Mg7V (I4/mmm)

This crystal was modelled from Mg7Ti (Fm-3m) by replacing Ti by V.

We optimised the atoms and lattice with plane-wave PBE in VASP, keeping the symmetry. We then ran LAK (VASP) on the result.

Computing times, on virtual CPUs of a shared server
Method | k-points | One run
PBE (VASP) | 5×5×4 | 2.9 min on 6 CPUs
LAK (VASP) | 5×5×4 | 18 min on 2 CPUs
One run is the wall time to compute the 16-atom cell from scratch, at fixed geometry with those k-points, plus any analysis of its bands, orbitals and charges, which differs between methods.

The density of states is a broadened average over interpolated bands, and can be 20% or more from the value at the Fermi level itself. Bulk Mg7V was computed with one antiparallel order, which can lower its symmetry. At its relaxed geometry under PBE, the parallel order ends about 160 meV per magnetic atom higher, and no other order was tried.

The crystal is tetragonal (I4/mmm). Its 16-atom cell in POSCAR format:
Mg7V
1.0
0 -4.4407 4.4407
0 4.4407 4.4407
-8.7136 0 0
Mg V
14 2
Direct
0.25 0.75 0.25
0.75 0.75 0.25
0.5 0 0.5
0.75 0.25 0.25
0.25 0.25 0.25
0.5 0 0
0 0 0.5
0.75 0.25 0.75
0.25 0.25 0.75
0 0.5 0
0.25 0.75 0.75
0.75 0.75 0.75
0 0.5 0.5
0.5 0.5 0
0 0 0
0.5 0.5 0.5

Property | Method and value
Formation energy (eV/atom) | PBE gives 0.147
Volume per atom (Å³) | PBE gives 21.48
Density of states within 0.4 eV of E_F (states/eV per atom) | PBE gives 0.53, LAK gives 0.44

It has no band gap in PBE, and the states at the Fermi level are mainly V d.

The machine-learned potential PET-OMat-S relaxes the crystal into a higher symmetry, or very nearly so. In PBE it is unstable against its elements.